Relaxed structures: HfSn2GeO8

One point defect at a time was put into HfSn2GeO8: O vacancy (site 1 of 4); Sn vacancy (site 2 of 2); Hf-on-Sn antisite (site 2 of 2). The perfect cell has 24 atoms. Its lattice was held, and the atoms relaxed.

A neutral O vacancy (site 1 of 4) in HfSn2GeO8 (Cmm2), 24-atom cell, relaxed in LDA (VASP):
23
Lattice="0 6.578 0 -6.6098 0 0 3.3049 -3.289 6.2293" pbc="T T T"
O -3.311 1.378 0.023
Ge -3.264 3.289 0
O -3.311 5.2 0.023
O -1.098 0 1.432
O -2.025 3.289 1.438
O -4.54 3.289 1.458
Sn 0.008 3.289 1.517
Sn -3.91 0 1.572
O -3.234 -1.279 3.118
Sn 0.046 0 3.11
O -3.234 1.279 3.118
O 0.019 2.028 3.125
Sn -3.269 3.289 3.081
O 0.019 4.55 3.125
Hf -3.221 0 4.697
O 2.013 3.289 4.71
O -1.18 0 4.775
O 1.314 0 4.816
O -2.096 3.289 4.817
Hf -0.04 3.289 4.776
Ge 3.126 3.289 6.124
O -3.208 -1.404 6.219
O -3.208 1.404 6.219

A neutral Sn vacancy (site 2 of 2) in HfSn2GeO8 (Cmm2), 24-atom cell, spin-polarized, relaxed in LDA (VASP):
23
Lattice="0 6.578 0 -6.6098 0 0 3.3049 -3.289 6.2293" pbc="T T T"
Ge -0.063 -0.003 0.005
O -3.331 1.396 0.022
O -3.3 5.187 0.011
Ge -3.291 3.286 0.069
O -1.366 -0.111 1.296
O -5.422 0.073 1.331
Sn -3.406 0.006 1.542
O -4.581 3.301 1.482
O -2.087 3.289 1.524
Sn -0.038 3.311 1.491
O -3.347 -1.274 3.107
O -3.333 1.281 3.115
O -0.015 2.119 3.101
Sn -3.361 3.293 3.138
O -0.011 4.498 3.106
Hf -3.13 -0.002 4.662
Hf -0.043 3.304 4.725
O -2.104 3.309 4.786
O 2.02 3.288 4.788
O -1.194 0.024 4.963
O 1.435 -0.06 5.112
O 3.258 -1.38 6.202
O -3.291 1.389 6.184

A neutral Hf-on-Sn antisite (site 2 of 2) in HfSn2GeO8 (Cmm2), 24-atom cell, relaxed in LDA (VASP):
24
Lattice="0 6.578 0 -6.6098 0 0 3.3049 -3.289 6.2293" pbc="T T T"
Ge 0 0 0.004
Ge -3.305 3.289 0.013
O -5.362 0 1.46
Sn -3.305 0 1.497
O -1.248 0 1.46
O -4.555 3.289 1.466
O -2.055 3.289 1.466
Sn 0 3.289 1.512
O -3.305 -1.266 3.107
Hf 0 0 3.13
O -3.305 1.266 3.107
O 0 2.02 3.102
Sn -3.305 3.289 3.122
O 0 4.558 3.102
Hf -3.305 0 4.728
Hf 0 3.289 4.709
O -1.246 0 4.796
O 1.246 0 4.796
O -2.057 3.289 4.783
O 2.057 3.289 4.783
O 0 -1.896 6.204
O -3.305 -1.393 6.214
O -3.305 1.393 6.214
O 0 1.896 6.204
